Tetragonal Pd6NiAu from first principles

The starting structure is a calculated one from the Alexandria database (agm003766674).

How was it computed?
Structure relaxed by r2SCAN in the program VASP. Also run on that structure: mBEEF (VASP) and all-electron WC (FLEUR). Relaxed separately: PBEsol (VASP).

Computing times, on virtual CPUs of a shared Intel Xeon server
Method | k-points | One run
r2SCAN (VASP) | 10×10×5 | not given
r2SCAN (GPAW) | 10×10×5 | 17 min on 8 CPUs
PBEsol (VASP) | 10×10×5 | not given
WC (FLEUR) | 10×10×5 | not given
mBEEF (VASP) | 10×10×5 | not given
One run is the wall time to compute the 8-atom cell from scratch, at fixed geometry with those k-points, plus any analysis of its bands, orbitals and charges, which differs between methods.

r2SCAN tends to overstate a metal's moments. mBEEF is a meta-GGA that was fitted to molecules, solids and adsorption together. The density of states is a broadened average over interpolated bands, and can be 20% or more from the value at the Fermi level itself. The spins were started parallel.

Where are the atoms?
data_Pd6NiAu
_symmetry_space_group_name_H-M 'P4/mmm'
_symmetry_Int_Tables_number 123
_cell_length_a 3.918
_cell_length_b 3.918
_cell_length_c 7.741
_cell_angle_alpha 90
_cell_angle_beta 90
_cell_angle_gamma 90
loop_
_atom_site_label
_atom_site_fract_x
_atom_site_fract_y
_atom_site_fract_z
Ni1 0 0 0
Pd1 0.5 0.5 0
Pd2 0.5 0.5 0.5
Pd3 0 0.5 0.2369
Au1 0 0 0.5

What does the calculation predict?
Method | Formation energy (eV/atom) | Spin moment per atom (μB) | Volume per atom (Å³) | Density of states within 0.4 eV of E_F (states/eV per atom)
r2SCAN | −0.023 | 0.33 | 14.86 | 1.10
PBEsol | −0.001 | 0.19 | 14.38 | 1.46
mBEEF | n/a | 0.38 | n/a | 0.98
WC | n/a | 0.20 | n/a | 1.47

It has no band gap in r2SCAN, and the states at the Fermi level are mainly Pd d. With 14×14×7 k-points in place of 10×10×5, r2SCAN gives a spin moment per atom of 0.36 μB.